Relaxed structures: Sr2Pt5Cd5

In Sr2Pt5Cd5, every Cd atom was replaced by Mg or Zn. Each began in the structure of Sr2Pt5Cd5, and the atoms and the lattice relaxed within its symmetry.

Sr2Pt5Zn5 (Amm2), held on the lattice of Sr2Pt5Cd5, relaxed in PBEsol:
{"group": "Amm2", "cell": {"a": 9.176, "b": 5.682, "c": 9.446}, "sites": [["Pt", "2b", 0.5, 0, 0.4577], ["Pt", "4c", 0.2559, 0, 0.6547], ["Pt", "4d", 0, 0.2489, 0.77], ["Sr", "4c", 0.2266, 0, 0.0026], ["Zn", "2a", 0, 0, 0.525], ["Zn", "4c", 0.2356, 0, 0.3508], ["Zn", "4e", 0.5, 0.2302, 0.7306]]}
